K8AgAuBr6 (Immm)

K8AgAuBr6 was built from Cs4AuBr3 (Cmmm) by replacing 50% of the Au by Ag in an ordered pattern, then replacing Cs by K.

HSE06: hybrid DFT (VASP), gave the structure
r2SCAN: meta-GGA DFT (VASP), relaxed for itself
PET-OMAD-S: machine-learned potential, relaxed for itself
PBEsol: plane-wave DFT (GPAW), relaxed for itself

Computing times, on virtual CPUs of a shared Intel Xeon server
Method | k-points | One run
HSE06 (VASP) | 2×2×2 | not given
PBEsol (GPAW) | 3×3×3 | 4.7 min on 4 CPUs
r2SCAN (VASP) | 3×3×3 | not given
PET-OMAD-S | n/a | under 1 s on 1 CPU
One run is the wall time to compute the 16-atom cell from scratch, at fixed geometry with those k-points, plus any analysis of its bands, orbitals and charges, which differs between methods. Semilocal runs correct the energies, forces and stresses of HSE06 (VASP) for a coarse k-mesh, and a single run's time leaves them out.

The formation energy's elemental references include the Br2 molecule. The HSE06 k-mesh is coarse, which can put its gap about 0.05 eV off.

The crystal is orthorhombic (Immm). Its primitive cell in POSCAR format:
K8AgAuBr6
1.0
0 0 9.4988
4.7873 -6.7492 4.7494
4.7873 6.7492 4.7494
Br K Ag Au
6 8 1 1
Direct
0.25 0 0
0.75 0 0
0.75 0 0.5
0.25 0 0.5
0.75 0.5 0
0.25 0.5 0
0.7557 0.2419 0.2419
0.2606 0.2419 0.2419
0.2394 0.7581 0.7581
0.7443 0.7581 0.7581
0.75 0.7549 0.2451
0.25 0.7523 0.2477
0.75 0.2451 0.7549
0.25 0.2477 0.7523
0.75 0.5 0.5
0.25 0.5 0.5

Property | HSE06 | r2SCAN | PET-OMAD-S | PBEsol
Band gap (eV) | 2.66 | 2.47 | n/a | 2.21
Formation energy (eV/atom) | −1.438 | −1.555 | −1.328 | −1.357
Volume per atom (Å³) | 38.36 | 36.84 | 35.97 | 35.80
Bulk modulus (GPa) | n/a | n/a | 14 | n/a
Harmonic-mean electron mass (m_e) | n/a | 0.597 | n/a | 0.585

In HSE06 the gap is direct; the valence edge is mainly Ag s.

At 0 K, PET-OMAD-S finds no imaginary vibration at the zone centre.